Relaxed structures: CSi4

Films of CSi4 with (010) faces were cut to different thicknesses. Each has the bulk's composition, and bare surfaces. The in-plane lattice was held at the bulk's, and all atoms relaxed.

The (010) surface of CSi4 (C2/m), 3.5 Å film, relaxed in PBEsol:
20
Lattice="10.685 0.0027 0 -2.7132 8.3742 0 0 0 14.7473" pbc="T T F"
Si 1.692 2.326 5.992
Si 6.28 6.051 5.992
Si 7.061 4.045 6.92
Si 0.911 4.332 6.92
Si 5.7 2.201 6.963
Si 2.271 6.176 6.963
Si 3.644 3.051 7.117
Si 4.328 5.326 7.117
C 5.895 0.453 7.389
C 8.776 3.738 7.359
C -0.804 4.639 7.359
C 2.076 7.924 7.389
Si 0.342 1.138 7.631
Si 7.63 7.239 7.631
Si 7.61 0.147 7.827
Si 8.97 1.99 7.785
Si -0.999 6.387 7.785
Si 0.361 8.23 7.827
Si 2.294 1.863 8.755
Si 5.678 6.514 8.755

The (010) surface of CSi4 (C2/m), 3.5 Å film, relaxed in r2SCAN:
20
Lattice="10.7261 0.0386 0 -2.6955 8.3793 0 0 0 14.7473" pbc="T T F"
Si 1.691 2.383 5.997
Si 6.34 6.034 5.997
Si 5.705 2.219 6.922
Si 7.128 4.018 6.858
Si 0.903 4.4 6.858
Si 2.326 6.199 6.922
Si 3.655 3.068 7.125
Si 4.376 5.35 7.125
C 5.912 0.487 7.387
C 8.829 3.761 7.361
C -0.799 4.657 7.361
C 2.118 7.931 7.387
Si 0.361 1.141 7.622
Si 7.67 7.277 7.622
Si 9.037 2.029 7.826
Si -1.006 6.389 7.826
Si 7.614 0.229 7.889
Si 0.417 8.189 7.889
Si 2.324 1.826 8.751
Si 5.706 6.592 8.751

The (010) surface of CSi4 (C2/m), 5.2 Å film, relaxed in PBEsol:
30
Lattice="10.685 0.0027 0 -2.7132 8.3742 0 0 0 16.4947" pbc="T T F"
Si 9.898 0.946 5.978
Si -1.926 7.431 5.978
Si 0.78 2.489 6.617
Si 7.957 3.62 6.562
Si 0.015 4.756 6.562
Si 7.192 5.888 6.617
C 5.874 0.426 6.89
C 2.098 7.95 6.89
Si 6.017 2.278 7.001
Si 1.954 6.098 7.001
Si 7.3 0.271 8.247
Si 2.301 1.8 8.247
Si 9.564 1.819 8.247
Si 4.205 3.08 8.247
C 8.829 3.615 8.247
C -0.857 4.762 8.247
Si 3.767 5.297 8.247
Si -1.592 6.558 8.247
Si 5.67 6.577 8.247
Si 0.671 8.106 8.247
Si 6.017 2.278 9.494
Si 1.954 6.098 9.494
C 5.874 0.426 9.604
C 2.098 7.95 9.604
Si 0.78 2.489 9.877
Si 7.957 3.62 9.933
Si 0.015 4.756 9.933
Si 7.192 5.888 9.877
Si 9.898 0.946 10.516
Si -1.926 7.431 10.516

The (010) surface of CSi4 (C2/m), 5.2 Å film, relaxed in r2SCAN:
30
Lattice="10.7261 0.0386 0 -2.6955 8.3793 0 0 0 16.4947" pbc="T T F"
Si 10.001 1.017 5.974
Si -1.971 7.401 5.974
Si 0.834 2.513 6.603
Si 7.947 3.649 6.6
Si 0.084 4.768 6.6
Si 7.197 5.905 6.603
C 5.908 0.431 6.883
C 2.123 7.987 6.883
Si 6.032 2.282 7.005
Si 1.999 6.136 7.005
Si 7.3 0.242 8.247
Si 2.337 1.848 8.247
Si 9.663 1.862 8.247
Si 4.242 3.107 8.247
C 8.89 3.634 8.247
C -0.859 4.784 8.247
Si 3.788 5.311 8.247
Si -1.632 6.556 8.247
Si 5.693 6.57 8.247
Si 0.73 8.176 8.247
Si 6.032 2.282 9.489
Si 1.999 6.136 9.489
C 5.908 0.431 9.611
C 2.123 7.987 9.611
Si 0.834 2.513 9.892
Si 7.947 3.649 9.895
Si 0.084 4.768 9.895
Si 7.197 5.905 9.892
Si 10.001 1.017 10.521
Si -1.971 7.401 10.521

The (010) surface of CSi4 (C2/m), 7.0 Å film, relaxed in PBEsol:
40
Lattice="10.685 0.0027 0 -2.7132 8.3742 0 0 0 18.242" pbc="T T F"
Si 1.366 2.644 5.924
Si 6.606 5.733 5.924
Si 6.082 2.278 6.705
Si 1.89 6.098 6.705
C 5.891 0.449 6.834
Si 7.964 3.926 6.765
Si 0.008 4.45 6.765
C 2.081 7.928 6.834
Si -0.053 1.182 7
Si 8.024 7.195 7
Si 4.262 3.064 7.868
Si 3.71 5.313 7.868
Si 2.296 1.776 8.034
Si 5.676 6.601 8.034
Si 7.186 0.265 8.203
Si 0.786 8.112 8.203
Si 8.969 1.843 8.535
C 8.687 3.76 8.543
C -0.715 4.617 8.543
Si -0.997 6.534 8.535
C 5.984 0.431 9.699
Si 5.702 2.348 9.707
Si 2.27 6.029 9.707
C 1.987 7.946 9.699
Si 7.485 3.926 10.039
Si 0.487 4.451 10.039
Si 1.69 2.413 10.208
Si 6.282 5.964 10.208
Si -0.276 1.124 10.374
Si 8.248 7.252 10.374
Si 4.038 3.006 11.242
Si 3.933 5.371 11.242
C 8.78 3.742 11.408
C -0.808 4.635 11.408
Si 6.707 0.265 11.477
Si 8.589 1.913 11.537
Si -0.617 6.464 11.537
Si 1.265 8.112 11.477
Si 2.62 1.544 12.318
Si 5.351 6.833 12.318

The (010) surface of CSi4 (C2/m), 7.0 Å film, relaxed in r2SCAN:
40
Lattice="10.7261 0.0386 0 -2.6955 8.3793 0 0 0 18.242" pbc="T T F"
Si 1.372 2.633 5.928
Si 6.658 5.785 5.928
Si 6.095 2.286 6.647
Si 1.936 6.132 6.647
Si 7.989 3.952 6.75
Si 0.042 4.466 6.75
C 5.916 0.469 6.834
C 2.115 7.948 6.834
Si -0.043 1.174 6.97
Si 8.073 7.244 6.97
Si 4.316 3.089 7.862
Si 3.715 5.328 7.862
Si 2.351 1.801 8.037
Si 5.679 6.617 8.037
Si 7.208 0.297 8.207
Si 0.823 8.121 8.207
Si 9.031 1.86 8.501
C 8.732 3.78 8.524
C -0.701 4.637 8.524
Si -1 6.558 8.501
C 6.01 0.467 9.718
Si 5.71 2.388 9.741
Si 2.32 6.03 9.741
C 2.021 7.951 9.718
Si 7.534 3.951 10.035
Si 0.497 4.467 10.035
Si 1.664 2.408 10.205
Si 6.366 6.01 10.205
Si -0.301 1.12 10.38
Si 8.331 7.298 10.38
Si 4.058 3.035 11.272
Si 3.973 5.383 11.272
C 8.826 3.778 11.408
C -0.795 4.64 11.408
Si 6.753 0.296 11.492
Si 1.278 8.122 11.492
Si 8.647 1.962 11.595
Si -0.616 6.456 11.595
Si 2.643 1.576 12.314
Si 5.388 6.842 12.314
